Relaxed structures from a DFT study of interstitial Mo in TiO2 (P42/mnm)

They can include metastable forms and reference structures, such as a clean host or a free molecule. Learned potentials proposed many of the starting structures, and made any amorphous part.

A periodic cell (MoO52Ti26, charge +4), relaxed in r2SCAN:
79
Lattice="9.1927 0 -2.9531 0 4.5963 -8.8593 4.5963 9.1927 0" pbc="T T T"
O 10.357 13.048 -10.47
O 8.13 5.508 -10.304
Ti 6.95 7.152 -10.285
O 10.203 8.411 -10.297
O 8.29 9.961 -10.318
Ti 11.552 11.288 -10.306
Mo 1.99 4.494 -8.997
Ti 4.967 4.603 -8.889
Ti 9.289 4.647 -8.938
O 5.97 6.114 -8.854
O 10.579 6.063 -8.854
O 3.307 7.762 -8.871
O 7.975 12.248 -8.908
O 12.461 12.342 -8.894
O 7.873 7.811 -8.81
Ti 4.607 9.181 -8.834
Ti 9.279 9.189 -8.78
O 5.997 10.593 -8.837
O 10.552 10.666 -8.82
O 1.287 6.238 -8.705
O 3.53 5.337 -7.542
O 1.059 3.807 -7.406
O 5.586 3.776 -7.356
O 8.277 5.488 -7.419
O 5.564 8.329 -7.371
O 12.882 10.068 -7.352
Ti 6.959 11.426 -7.369
Ti 11.589 11.549 -7.424
Ti 6.982 6.909 -7.313
Ti 2.346 7.106 -7.342
O 10.164 8.332 -7.334
O 3.684 9.986 -7.331
O 8.327 10.042 -7.323
Ti 4.459 4.616 -5.959
Ti 9.164 4.65 -5.958
O 3.234 3.163 -5.888
O 7.837 3.206 -5.915
O 5.937 6.049 -5.923
O 10.553 6.027 -5.914
O 7.851 7.762 -5.857
Ti 4.748 9.127 -5.87
Ti 9.294 9.275 -5.853
O 5.994 10.597 -5.891
O 10.574 10.666 -5.91
O 3.3 7.756 -5.841
Ti 6.808 2.492 -4.495
O 0.915 3.731 -4.459
O 10.123 3.744 -4.461
O 5.458 3.754 -4.472
Ti 11.471 6.771 -4.451
Ti 6.851 6.871 -4.475
Ti 2.226 2.31 -4.403
O 3.646 5.468 -4.44
O 8.275 5.466 -4.431
Ti 2.318 6.915 -4.424
O 8.267 10.05 -4.402
O 12.726 10.061 -4.404
O 5.528 8.321 -4.34
O 10.269 8.41 -4.288
O 7.823 3.215 -2.971
Ti 4.497 4.573 -2.97
Ti 9.232 4.575 -3.025
O 5.951 5.962 -2.99
Ti 8.981 9.107 -2.954
O 1.342 1.429 -2.922
O 5.978 1.479 -2.928
O 3.225 3.148 -2.947
O 10.54 6.004 -2.936
O 12.489 7.575 -2.941
O 3.245 7.743 -2.9
O 7.844 7.673 -2.925
Ti 4.468 9.255 -2.944
Ti 11.946 9.313 -2.899
Ti 2.255 2.349 -1.464
O 5.533 3.782 -1.488
O 3.654 5.431 -1.471
Ti 6.93 6.546 -1.546
O 5.692 8.303 -1.435
O 3.524 0.721 -1.346

A periodic cell (MoO52Ti26, charge +4, atomic moments summing to 1.8 μB), relaxed in r2SCAN:
79
Lattice="9.1927 0 -2.9531 0 4.5963 -8.8593 4.5963 9.1927 0" pbc="T T T"
O 10.327 13.052 -10.464
O 8.134 5.497 -10.323
Ti 6.94 7.146 -10.296
O 10.187 8.404 -10.31
O 8.288 10.004 -10.312
Ti 11.537 11.293 -10.309
Ti 9.255 4.575 -8.978
Mo 2.011 4.523 -8.926
Ti 4.955 4.608 -8.885
O 5.974 6.119 -8.854
O 10.574 6.062 -8.884
O 3.298 7.772 -8.86
O 7.927 12.279 -8.865
O 12.449 12.34 -8.891
O 1.311 6.249 -8.786
O 7.867 7.814 -8.82
Ti 4.628 9.166 -8.806
Ti 9.268 9.174 -8.799
O 5.997 10.589 -8.831
O 10.552 10.654 -8.817
O 3.528 5.352 -7.523
O 1.06 3.733 -7.37
O 5.575 3.772 -7.359
O 8.282 5.491 -7.434
Ti 11.48 6.878 -7.383
O 5.563 8.336 -7.354
Ti 11.608 11.478 -7.412
Ti 6.961 6.909 -7.323
Ti 2.333 7.088 -7.318
O 10.171 8.331 -7.344
O 3.679 9.998 -7.331
O 8.33 10.031 -7.321
O 12.907 10.064 -7.33
Ti 6.965 11.317 -7.319
Ti 4.465 4.58 -5.965
Ti 9.143 4.659 -5.998
O 3.238 3.142 -5.889
O 7.837 3.207 -5.919
O 5.947 6.046 -5.929
O 10.544 6.027 -5.92
O 7.868 7.76 -5.867
O 5.988 10.579 -5.87
O 10.574 10.668 -5.91
O 3.286 7.763 -5.846
Ti 4.69 9.122 -5.818
Ti 9.341 9.233 -5.831
Ti 6.834 2.501 -4.487
O 0.918 3.725 -4.461
O 5.468 3.758 -4.468
O 10.139 3.78 -4.458
Ti 11.494 6.765 -4.463
Ti 6.877 6.878 -4.503
Ti 2.212 2.298 -4.395
O 3.648 5.472 -4.446
O 8.268 5.465 -4.444
O 8.266 10.042 -4.422
O 12.723 10.066 -4.407
O 5.54 8.308 -4.348
O 10.288 8.428 -4.292
O 3.246 3.168 -2.977
O 7.827 3.228 -2.971
Ti 4.535 4.626 -2.981
Ti 9.203 4.619 -3.013
O 5.96 5.97 -2.992
O 1.371 1.45 -2.89
O 5.967 1.491 -2.928
O 10.533 6.017 -2.942
O 12.478 7.583 -2.943
O 3.249 7.737 -2.911
O 7.851 7.678 -2.936
Ti 8.942 9.144 -2.941
Ti 4.552 9.172 -2.852
Ti 11.919 9.322 -2.919
Ti 2.294 2.483 -1.509
O 5.529 3.781 -1.486
O 3.656 5.428 -1.47
Ti 6.896 6.605 -1.539
O 5.668 8.29 -1.479
O 3.534 0.749 -1.363

A periodic cell (MoO52Ti26, charge +2), relaxed in r2SCAN:
79
Lattice="9.1927 0 -2.9531 0 4.5963 -8.8593 4.5963 9.1927 0" pbc="T T T"
O 8.252 10.007 -10.361
O 10.208 12.902 -10.413
Ti 6.862 6.98 -10.346
O 10.134 8.379 -10.299
Ti 11.526 11.406 -10.318
O 8.185 5.483 -10.244
Ti 4.959 4.459 -8.861
O 10.581 6.023 -8.855
O 1.114 6.273 -8.857
O 3.236 7.755 -8.855
O 7.808 7.793 -8.853
O 5.961 10.633 -8.854
O 8.077 12.118 -8.852
O 12.452 12.353 -8.87
Mo 2.302 4.603 -8.846
Ti 9.217 4.615 -8.804
O 5.974 6.029 -8.842
Ti 4.593 9.19 -8.849
Ti 9.187 9.184 -8.846
O 10.574 10.639 -8.836
O 1.015 3.821 -7.476
O 3.587 5.371 -7.473
O 8.289 5.49 -7.403
Ti 6.925 6.921 -7.362
Ti 11.501 6.914 -7.371
Ti 2.267 6.975 -7.364
O 5.534 8.321 -7.384
O 10.122 8.313 -7.383
O 3.693 10.05 -7.367
O 12.912 10.07 -7.36
Ti 6.923 11.404 -7.363
Ti 11.581 11.456 -7.37
O 5.616 3.722 -7.302
O 8.266 10.006 -7.339
O 3.215 3.181 -5.905
O 7.818 3.187 -5.881
Ti 4.582 4.593 -5.877
Ti 9.159 4.598 -5.883
O 5.952 6.025 -5.921
O 10.57 6.035 -5.909
O 3.233 7.785 -5.89
O 7.822 7.758 -5.89
Ti 4.642 9.149 -5.905
Ti 9.227 9.198 -5.908
O 5.981 10.599 -5.883
O 10.574 10.602 -5.92
O 10.126 3.785 -4.462
O 12.775 10.066 -4.497
Ti 2.3 2.305 -4.43
Ti 6.809 2.332 -4.434
O 0.912 3.712 -4.416
O 5.479 3.722 -4.44
O 3.681 5.497 -4.433
O 8.266 5.48 -4.414
Ti 6.891 6.873 -4.441
Ti 11.461 6.878 -4.446
O 5.517 8.293 -4.411
O 10.1 8.3 -4.394
O 8.288 10.077 -4.425
O 7.815 3.149 -2.963
O 3.218 3.192 -2.961
O 5.963 6.004 -2.956
O 12.417 7.76 -2.954
Ti 4.624 9.196 -2.97
Ti 9.161 9.177 -2.99
Ti 8.838 0.134 -2.936
O 1.384 1.416 -2.936
O 5.942 1.437 -2.927
Ti 4.547 4.64 -2.933
Ti 9.21 4.606 -2.945
O 10.583 5.996 -2.944
O 3.243 7.765 -2.922
O 7.808 7.768 -2.942
Ti 2.268 2.383 -1.493
O 5.506 3.742 -1.476
O 3.663 5.469 -1.461
Ti 6.927 6.805 -1.494
O 3.588 0.775 -1.368
O 5.615 8.423 -1.372

A periodic cell (MoO52Ti26, charge +2, atomic moments summing to 1.9 μB), relaxed in r2SCAN:
79
Lattice="9.1927 0 -2.9531 0 4.5963 -8.8593 4.5963 9.1927 0" pbc="T T T"
O 8.26 10.016 -10.353
O 10.198 12.906 -10.403
O 8.194 5.478 -10.255
Ti 6.871 6.973 -10.346
O 10.127 8.368 -10.308
Ti 11.514 11.41 -10.315
Ti 4.928 4.488 -8.859
Mo 2.301 4.598 -8.85
O 10.585 6.028 -8.866
O 1.143 6.231 -8.853
O 3.234 7.766 -8.853
O 7.814 7.799 -8.856
Ti 4.595 9.194 -8.851
O 5.963 10.623 -8.854
O 8.052 12.155 -8.853
O 12.445 12.355 -8.869
Ti 9.233 4.602 -8.831
O 5.989 6.042 -8.844
Ti 9.195 9.181 -8.833
O 10.573 10.626 -8.834
O 0.987 3.787 -7.448
O 3.607 5.405 -7.445
O 8.296 5.494 -7.404
Ti 6.929 6.915 -7.37
Ti 11.483 6.889 -7.353
O 5.532 8.321 -7.379
O 10.119 8.308 -7.378
O 3.691 10.053 -7.365
O 12.915 10.076 -7.36
Ti 11.578 11.458 -7.377
O 5.608 3.726 -7.308
Ti 2.29 7.021 -7.336
O 8.267 10.015 -7.342
Ti 6.916 11.375 -7.348
O 3.209 3.173 -5.914
O 7.815 3.187 -5.884
Ti 4.577 4.602 -5.892
Ti 9.146 4.594 -5.907
O 5.962 6.028 -5.918
O 10.568 6.024 -5.906
O 3.23 7.791 -5.883
O 7.822 7.769 -5.892
Ti 4.638 9.151 -5.899
Ti 9.242 9.203 -5.89
O 5.983 10.591 -5.884
O 10.575 10.605 -5.918
O 10.122 3.776 -4.46
Ti 6.907 6.899 -4.453
O 12.781 10.064 -4.489
Ti 2.3 2.304 -4.427
Ti 6.813 2.33 -4.427
O 0.913 3.707 -4.419
O 5.475 3.716 -4.439
O 3.678 5.497 -4.433
O 8.268 5.482 -4.422
Ti 11.461 6.883 -4.434
O 5.519 8.293 -4.411
O 10.092 8.297 -4.395
O 8.285 10.082 -4.424
O 3.215 3.198 -2.961
O 7.815 3.161 -2.964
Ti 9.198 4.606 -2.964
O 5.966 5.998 -2.964
O 12.402 7.746 -2.952
Ti 4.623 9.19 -2.952
Ti 9.153 9.187 -2.964
Ti 8.868 0.105 -2.939
O 1.39 1.424 -2.929
O 5.947 1.437 -2.929
Ti 4.555 4.638 -2.943
O 10.576 5.989 -2.942
O 3.232 7.762 -2.926
O 7.806 7.763 -2.933
Ti 2.278 2.415 -1.502
O 5.507 3.738 -1.478
O 3.664 5.47 -1.465
Ti 6.909 6.764 -1.516
O 3.614 0.811 -1.396
O 5.594 8.387 -1.401

A periodic cell (MoO52Ti26), relaxed in r2SCAN:
79
Lattice="9.1927 0 -2.9531 0 4.5963 -8.8593 4.5963 9.1927 0" pbc="T T T"
O 8.269 10.025 -10.357
O 10.226 12.906 -10.411
Ti 6.868 6.991 -10.324
O 10.123 8.356 -10.307
Ti 11.52 11.399 -10.333
O 8.168 5.483 -10.245
Ti 4.966 4.484 -8.862
O 10.575 6.004 -8.855
O 1.081 6.224 -8.862
O 3.234 7.765 -8.86
Ti 4.596 9.196 -8.852
Ti 9.176 9.212 -8.86
O 5.965 10.605 -8.851
O 12.437 12.352 -8.867
Mo 2.3 4.572 -8.85
Ti 9.191 4.589 -8.801
O 5.986 6.057 -8.838
O 7.812 7.803 -8.848
O 10.576 10.63 -8.836
O 8.143 12.143 -8.846
O 0.94 3.824 -7.425
O 3.643 5.369 -7.44
O 8.281 5.495 -7.379
Ti 2.292 6.904 -7.407
Ti 11.49 6.928 -7.433
O 5.531 8.319 -7.378
O 10.12 8.312 -7.381
O 3.688 10.05 -7.366
O 12.898 10.07 -7.372
Ti 11.575 11.441 -7.365
Ti 6.911 11.502 -7.396
O 5.638 3.735 -7.303
Ti 6.949 6.916 -7.325
O 8.265 10.027 -7.349
O 3.218 3.2 -5.893
O 7.825 3.176 -5.88
Ti 4.597 4.618 -5.885
Ti 9.195 4.593 -5.863
O 5.962 6.033 -5.912
O 10.566 6.019 -5.916
O 3.231 7.774 -5.901
O 7.824 7.775 -5.882
Ti 4.672 9.164 -5.907
Ti 9.19 9.2 -5.931
O 5.973 10.607 -5.886
O 10.565 10.615 -5.918
O 10.127 3.761 -4.451
Ti 11.442 6.883 -4.474
O 12.752 10.058 -4.493
Ti 2.3 2.303 -4.432
Ti 6.813 2.347 -4.436
O 0.902 3.7 -4.413
O 5.489 3.722 -4.428
O 3.683 5.502 -4.431
O 8.267 5.478 -4.421
Ti 6.895 6.861 -4.361
O 5.509 8.289 -4.417
O 10.108 8.298 -4.416
O 8.297 10.089 -4.429
O 1.38 1.396 -2.95
O 3.221 3.182 -2.959
O 7.815 3.158 -2.961
O 12.405 7.735 -2.957
O 7.819 7.79 -2.951
Ti 4.6 9.177 -2.962
Ti 9.196 9.201 -2.989
Ti 8.834 0.116 -2.935
O 5.955 1.443 -2.928
Ti 4.526 4.63 -2.94
Ti 9.217 4.585 -2.931
O 5.959 6.014 -2.949
O 10.579 5.991 -2.948
O 3.229 7.757 -2.935
Ti 2.284 2.3 -1.47
O 5.505 3.739 -1.482
O 3.663 5.469 -1.466
O 3.651 0.77 -1.412
Ti 6.909 6.897 -1.432
O 5.548 8.419 -1.416

A periodic cell (MoO52Ti26, charge +6), relaxed in r2SCAN:
79
Lattice="9.1927 0 -2.9531 0 4.5963 -8.8593 4.5963 9.1927 0" pbc="T T T"
Ti 6.833 7.116 -10.368
O 10.07 8.427 -10.37
Ti 11.44 11.261 -10.364
O 8.201 10.087 -10.321
O 10.242 12.933 -10.335
O 8.075 5.36 -10.208
Ti 6.489 4.51 -8.885
Ti 9.471 4.663 -8.877
Mo 2.7 4.781 -8.87
O 10.554 6.141 -8.887
O 5.893 6.241 -8.864
O 3.188 7.832 -8.876
O 7.843 7.815 -8.875
Ti 4.589 9.225 -8.879
O 5.907 10.662 -8.855
O 12.42 12.325 -8.88
O 1.316 6.099 -8.844
Ti 9.161 9.198 -8.818
O 10.561 10.593 -8.829
O 7.856 12.281 -8.848
O 1.101 3.893 -7.52
O 8.099 5.397 -7.535
O 5.673 3.762 -7.4
O 3.501 5.486 -7.447
Ti 6.877 7.057 -7.364
O 5.543 8.413 -7.374
O 10.118 8.36 -7.37
O 3.66 10.038 -7.367
O 8.24 10.06 -7.352
Ti 11.519 6.935 -7.306
Ti 2.25 7.248 -7.315
O 12.918 10.063 -7.317
Ti 6.848 11.317 -7.31
Ti 11.538 11.321 -7.321
O 3.23 3.176 -5.956
Ti 9.01 4.599 -6.013
O 7.81 3.158 -5.89
Ti 4.687 4.548 -5.923
O 5.937 6.09 -5.948
O 10.521 6.067 -5.943
O 3.235 7.842 -5.873
O 7.835 7.803 -5.899
Ti 4.617 9.192 -5.86
Ti 9.236 9.186 -5.884
O 10.545 10.619 -5.879
O 5.921 10.677 -5.86
O 5.494 3.754 -4.455
O 10.019 3.831 -4.463
O 3.668 5.497 -4.515
O 8.19 5.518 -4.473
Ti 11.459 6.855 -4.494
Ti 6.888 6.962 -4.477
Ti 2.407 2.286 -4.44
Ti 6.84 2.288 -4.385
O 0.925 3.796 -4.422
O 10.107 8.333 -4.384
O 5.546 8.373 -4.399
O 8.28 10.084 -4.386
O 12.827 10.052 -4.425
O 3.213 3.245 -2.978
O 7.817 3.198 -2.98
Ti 4.506 4.712 -3.018
Ti 9.049 4.723 -3.002
O 10.501 6.022 -2.988
O 5.892 6.084 -2.997
O 12.414 7.691 -2.953
O 1.374 1.512 -2.932
O 5.935 1.466 -2.913
O 3.257 7.769 -2.92
O 7.816 7.774 -2.91
Ti 9.225 9.118 -2.947
Ti 13.442 9.168 -2.899
Ti 4.726 9.256 -2.89
Ti 2.174 2.643 -1.558
Ti 6.8 6.762 -1.562
O 5.512 3.831 -1.52
O 3.623 5.471 -1.486
O 3.508 0.891 -1.419
O 5.711 8.487 -1.317

A periodic cell (MoO52Ti26, charge +1, atomic moments summing to 0.9 μB), relaxed in r2SCAN:
79
Lattice="9.1927 0 -2.9531 0 4.5963 -8.8593 4.5963 9.1927 0" pbc="T T T"
O 8.259 10.017 -10.36
O 10.21 12.903 -10.409
Ti 6.867 6.98 -10.339
O 10.128 8.368 -10.3
Ti 11.521 11.406 -10.321
O 8.183 5.481 -10.247
Ti 4.953 4.479 -8.861
Mo 2.302 4.601 -8.851
O 10.581 6.015 -8.853
O 1.104 6.252 -8.857
O 3.233 7.76 -8.855
O 7.81 7.798 -8.852
Ti 4.595 9.193 -8.852
Ti 9.182 9.198 -8.855
O 5.964 10.63 -8.854
O 8.088 12.137 -8.852
O 12.443 12.355 -8.868
Ti 9.217 4.599 -8.811
O 5.992 6.04 -8.841
O 10.573 10.636 -8.835
O 3.637 5.388 -7.451
O 0.962 3.806 -7.45
O 8.289 5.493 -7.394
Ti 2.282 6.943 -7.374
Ti 6.942 6.916 -7.352
Ti 11.497 6.922 -7.39
O 5.532 8.32 -7.382
O 10.12 8.31 -7.382
O 3.692 10.052 -7.368
O 12.908 10.072 -7.364
Ti 6.916 11.443 -7.368
Ti 11.58 11.451 -7.37
O 5.62 3.727 -7.303
O 8.264 10.017 -7.342
O 3.213 3.188 -5.903
O 7.819 3.183 -5.881
Ti 4.582 4.61 -5.887
Ti 9.174 4.594 -5.878
O 5.962 6.026 -5.916
O 10.57 6.026 -5.913
O 3.232 7.784 -5.89
O 7.82 7.766 -5.885
Ti 4.65 9.153 -5.904
Ti 9.215 9.2 -5.918
O 5.981 10.598 -5.884
O 10.571 10.607 -5.919
O 10.126 3.775 -4.459
Ti 11.447 6.88 -4.452
O 12.769 10.062 -4.494
Ti 2.3 2.303 -4.427
Ti 6.81 2.337 -4.433
O 0.907 3.703 -4.415
O 5.481 3.719 -4.435
O 3.684 5.501 -4.431
O 8.269 5.48 -4.417
Ti 6.893 6.866 -4.415
O 5.512 8.289 -4.413
O 10.099 8.297 -4.403
O 8.292 10.084 -4.427
O 3.217 3.191 -2.962
O 7.816 3.153 -2.963
O 5.965 6.004 -2.956
O 12.399 7.749 -2.954
Ti 4.617 9.181 -2.958
Ti 9.17 9.19 -2.982
Ti 8.844 0.115 -2.938
O 1.385 1.408 -2.943
O 5.95 1.437 -2.929
Ti 4.54 4.635 -2.939
Ti 9.212 4.592 -2.941
O 10.581 5.992 -2.944
O 3.233 7.763 -2.928
O 7.81 7.777 -2.945
Ti 2.277 2.347 -1.482
O 5.506 3.74 -1.477
O 3.665 5.47 -1.463
Ti 6.916 6.84 -1.479
O 3.64 0.793 -1.395
O 5.565 8.404 -1.396

A periodic cell (MoO52Ti26, charge +3, atomic moments summing to 0.9 μB), relaxed in r2SCAN:
79
Lattice="9.1927 0 -2.9531 0 4.5963 -8.8593 4.5963 9.1927 0" pbc="T T T"
Ti 6.866 6.971 -10.353
O 8.258 10.005 -10.351
O 10.188 12.908 -10.402
O 8.202 5.477 -10.255
O 10.131 8.378 -10.311
Ti 11.519 11.413 -10.308
Ti 4.918 4.476 -8.863
Mo 2.299 4.595 -8.85
O 10.582 6.039 -8.866
O 1.17 6.251 -8.853
O 3.241 7.767 -8.851
O 7.812 7.792 -8.858
Ti 4.596 9.195 -8.852
O 5.959 10.621 -8.855
O 8.027 12.133 -8.854
O 12.451 12.353 -8.869
Ti 9.24 4.624 -8.817
O 5.967 6.033 -8.847
Ti 9.201 9.161 -8.824
O 10.574 10.627 -8.833
O 1.045 3.799 -7.47
O 3.537 5.388 -7.473
O 8.294 5.491 -7.414
Ti 6.91 6.918 -7.379
O 5.533 8.325 -7.38
O 10.124 8.309 -7.375
O 3.69 10.05 -7.364
O 12.916 10.073 -7.351
Ti 11.571 11.47 -7.379
O 5.595 3.722 -7.313
Ti 11.489 6.88 -7.328
Ti 2.283 7.065 -7.318
O 8.272 10.001 -7.339
Ti 6.926 11.334 -7.341
O 3.213 3.164 -5.917
O 7.814 3.193 -5.884
Ti 4.575 4.582 -5.878
Ti 9.135 4.594 -5.916
O 5.95 6.026 -5.926
O 10.569 6.033 -5.901
O 3.239 7.792 -5.879
O 7.821 7.761 -5.899
Ti 4.635 9.153 -5.903
Ti 9.254 9.202 -5.878
O 5.978 10.594 -5.88
O 10.576 10.599 -5.916
O 10.119 3.786 -4.463
Ti 6.9 6.909 -4.478
O 12.795 10.069 -4.484
Ti 2.301 2.304 -4.425
Ti 6.819 2.319 -4.423
O 0.919 3.716 -4.421
O 5.473 3.719 -4.447
O 3.675 5.488 -4.437
O 8.264 5.482 -4.424
Ti 11.48 6.88 -4.425
O 5.523 8.302 -4.407
O 10.094 8.299 -4.385
O 8.279 10.075 -4.422
O 3.221 3.196 -2.964
O 7.814 3.16 -2.965
Ti 9.192 4.626 -2.977
O 5.958 5.997 -2.97
Ti 4.624 9.211 -2.968
Ti 9.145 9.165 -2.98
Ti 8.877 0.118 -2.935
O 1.387 1.433 -2.925
O 5.94 1.438 -2.929
Ti 4.561 4.639 -2.939
O 10.578 5.996 -2.941
O 3.244 7.765 -2.92
O 7.807 7.752 -2.933
O 12.422 7.756 -2.949
Ti 2.272 2.455 -1.506
O 5.508 3.742 -1.479
O 3.663 5.468 -1.464
Ti 6.917 6.722 -1.532
O 3.554 0.794 -1.373
O 5.66 8.402 -1.376

A periodic cell (MoO52Ti26, charge +3, atomic moments summing to 2.8 μB), relaxed in r2SCAN:
79
Lattice="9.1927 0 -2.9531 0 4.5963 -8.8593 4.5963 9.1927 0" pbc="T T T"
Ti 6.881 7.002 -10.366
O 10.194 12.903 -10.404
O 8.196 5.484 -10.254
O 10.132 8.366 -10.313
O 8.258 10.019 -10.347
Ti 11.506 11.384 -10.297
Ti 5.021 4.517 -8.856
Mo 2.301 4.597 -8.851
O 10.595 6.024 -8.875
O 1.17 6.212 -8.855
O 3.231 7.769 -8.854
O 7.82 7.802 -8.859
Ti 4.598 9.195 -8.853
O 5.967 10.618 -8.851
O 12.437 12.358 -8.873
Ti 9.254 4.602 -8.842
O 6.011 6.057 -8.847
Ti 9.202 9.166 -8.826
O 10.571 10.619 -8.827
O 8.028 12.174 -8.85
O 0.981 3.812 -7.484
O 3.619 5.382 -7.481
O 8.3 5.496 -7.412
Ti 6.943 6.935 -7.356
O 5.534 8.322 -7.382
O 10.121 8.306 -7.376
O 3.692 10.05 -7.364
O 12.922 10.072 -7.357
Ti 11.598 11.455 -7.38
O 5.608 3.723 -7.303
Ti 11.488 6.889 -7.341
Ti 2.29 7.049 -7.325
O 8.272 10.015 -7.341
Ti 6.927 11.333 -7.335
O 3.2 3.175 -5.923
O 7.813 3.186 -5.882
Ti 4.566 4.606 -5.896
Ti 9.124 4.594 -5.927
O 5.964 6.029 -5.921
O 10.564 6.015 -5.915
O 3.236 7.79 -5.881
O 7.824 7.774 -5.885
Ti 4.64 9.145 -5.898
Ti 9.262 9.198 -5.87
O 5.979 10.592 -5.881
O 10.577 10.604 -5.917
O 10.119 3.775 -4.459
Ti 6.899 6.901 -4.46
O 12.782 10.067 -4.494
Ti 2.299 2.302 -4.425
Ti 6.792 2.334 -4.42
O 0.909 3.706 -4.424
O 5.468 3.718 -4.44
O 3.679 5.495 -4.436
O 8.267 5.484 -4.423
Ti 11.447 6.86 -4.448
O 5.518 8.297 -4.407
O 10.088 8.293 -4.388
O 8.287 10.085 -4.423
O 3.219 3.198 -2.965
O 7.82 3.17 -2.973
Ti 9.188 4.622 -2.973
O 5.961 6 -2.964
O 12.379 7.732 -2.953
Ti 9.129 9.187 -2.959
Ti 8.774 0.081 -2.941
O 1.401 1.422 -2.922
O 5.952 1.432 -2.926
Ti 4.557 4.646 -2.946
O 10.57 5.986 -2.942
O 3.233 7.763 -2.924
O 7.795 7.765 -2.923
Ti 4.635 9.187 -2.945
Ti 2.271 2.456 -1.512
O 5.506 3.742 -1.481
O 3.661 5.469 -1.464
Ti 6.909 6.739 -1.52
O 3.621 0.784 -1.361
O 5.58 8.408 -1.363

A periodic cell (MoO52Ti26, charge +4, atomic moments summing to 1.8 μB), relaxed in r2SCAN:
79
Lattice="9.1927 0 -2.9531 0 4.5963 -8.8593 4.5963 9.1927 0" pbc="T T T"
O 8.236 5.501 -10.317
Ti 6.871 6.934 -10.325
O 10.12 8.364 -10.329
O 8.072 9.9 -10.324
Mo 9.171 11.525 -10.328
Ti 11.889 11.597 -10.333
O 10.268 13.154 -10.334
O 10.429 10.763 -8.98
O 7.919 12.298 -8.982
Ti 9.267 4.663 -8.876
O 10.564 6.073 -8.853
O 3.199 7.79 -8.866
Ti 4.566 9.126 -8.865
Ti 4.584 4.813 -8.783
O 1.351 6.075 -8.838
O 5.937 6.115 -8.836
O 7.812 7.746 -8.837
Ti 9.157 9.05 -8.791
O 5.883 10.644 -8.781
O 12.472 12.407 -8.792
O 0.923 3.764 -7.406
O 5.481 3.772 -7.403
O 8.271 5.524 -7.387
Ti 2.303 6.98 -7.362
O 5.503 8.317 -7.367
O 10.101 8.329 -7.353
O 3.679 10.068 -7.362
O 8.261 10.088 -7.401
O 12.819 10.101 -7.417
O 3.657 5.536 -7.346
Ti 6.896 6.905 -7.333
Ti 6.896 11.488 -7.326
Ti 11.455 11.564 -7.349
O 3.193 3.215 -5.909
O 7.758 3.241 -5.936
Ti 4.586 4.578 -5.871
Ti 9.157 4.693 -5.924
O 5.988 6.027 -5.86
O 10.553 6.05 -5.888
O 3.215 7.805 -5.883
O 7.789 7.812 -5.877
Ti 4.651 9.146 -5.867
Ti 9.167 9.23 -5.898
O 5.973 10.638 -5.922
O 10.55 10.646 -5.921
Ti 6.842 2.363 -4.464
O 10.088 3.731 -4.452
Ti 11.438 6.98 -4.468
O 8.241 0.949 -4.43
Ti 2.226 2.374 -4.416
O 5.475 3.744 -4.412
O 0.913 3.771 -4.418
O 3.639 5.496 -4.428
O 8.266 5.496 -4.394
Ti 2.323 6.897 -4.425
Ti 6.89 6.897 -4.441
O 5.522 8.359 -4.381
O 10.078 8.372 -4.4
O 8.241 10.127 -4.444
O 1.338 1.462 -2.961
O 5.934 1.521 -2.96
O 7.808 3.15 -2.962
Ti 9.161 4.447 -3.007
O 5.87 6.054 -3.003
O 12.458 7.815 -3.017
Ti 4.496 9.314 -2.977
Ti 9.18 9.415 -2.996
Ti 9.175 0.144 -2.933
O 3.182 3.193 -2.944
Ti 4.475 4.609 -2.921
O 3.176 7.821 -2.923
O 10.424 6.162 -2.817
O 7.915 7.697 -2.817
O 3.625 0.903 -1.468
Ti 2.249 2.289 -1.479
O 5.507 3.766 -1.481
Ti 6.455 6.865 -1.462
O 5.469 8.392 -1.481
O 3.63 5.502 -1.439
